Computed properties of InAl3As2Bi2 (P3m1)

This crystal was built from InAl3As2Sb2 (P3m1; itself made from AlAs by substitution) by replacing Sb by Bi.

How was it computed?
VASP relaxed the cell in r2SCAN, with PBE PAW potentials (Al, As, In_d, Bi_d), a 450 eV cutoff, Gaussian smearing of 0.1 eV. A copy was also relaxed with PBEsol (VASP), the machine-learned potential PET-MAD-S 1.6 and rMS-RPBEl (VASP).

Computing times, on virtual CPUs of a shared Intel Xeon server
Method | k-points | One run
r2SCAN (VASP) | 10×10×3 | not given
r2SCAN (GPAW) | 10×10×3 | 4 min on 6 CPUs
PBEsol (VASP) | 10×10×3 | not given
revTPSS (VASP) | 10×10×3 | not given
rMS-RPBEl (VASP) | 10×10×3 | not given
r2SCAN50 (VASP) | 6×6×2 | not given
HSE06 (VASP) | 6×6×2 | not given
PET-MAD-S 1.6 | n/a | under 1 s on 1 CPU
One run is the wall time to compute the 8-atom cell from scratch, at fixed geometry with those k-points, plus any analysis of its bands, orbitals and charges, which differs between methods.

rMS-RPBEl is a regularised meta-GGA “made simple”, meant for molecules on metals.

What does the calculation predict?
Method | Formation energy (eV/atom) | Volume per atom (Å³) | Bulk modulus (GPa)
r2SCAN | −0.191 | 28.61 | n/a
PBEsol | −0.053 | 28.40 | n/a
PET-MAD-S 1.6 | −0.195 | 28.63 | 52
rMS-RPBEl | −0.106 | 29.20 | n/a

It has no band gap in r2SCAN. r2SCAN50 typically makes a semiconductor's gap 2.2 eV too wide. The hybrid r2SCAN50 in the program VASP disagrees on the band gap, giving 1.21 eV.

What is known of its stability?
At 0 K, PET-MAD-S 1.6 finds no imaginary vibration in a supercell of 32 atoms.

Where are the atoms?
data_InAl3As2Bi2
_symmetry_space_group_name_H-M 'P3m1'
_symmetry_Int_Tables_number 156
_cell_length_a 4.294
_cell_length_b 4.294
_cell_length_c 14.331
_cell_angle_alpha 90
_cell_angle_beta 90
_cell_angle_gamma 120
loop_
_atom_site_label
_atom_site_fract_x
_atom_site_fract_y
_atom_site_fract_z
Al1 0 0 0.0079
Al2 0.3333 0.6667 0.23
Al3 0 0 0.4934
As1 0 0 0.1812
As2 0.3333 0.6667 0.959
In1 0.3333 0.6667 0.7745
Bi1 0.3333 0.6667 0.4222
Bi2 0 0 0.6838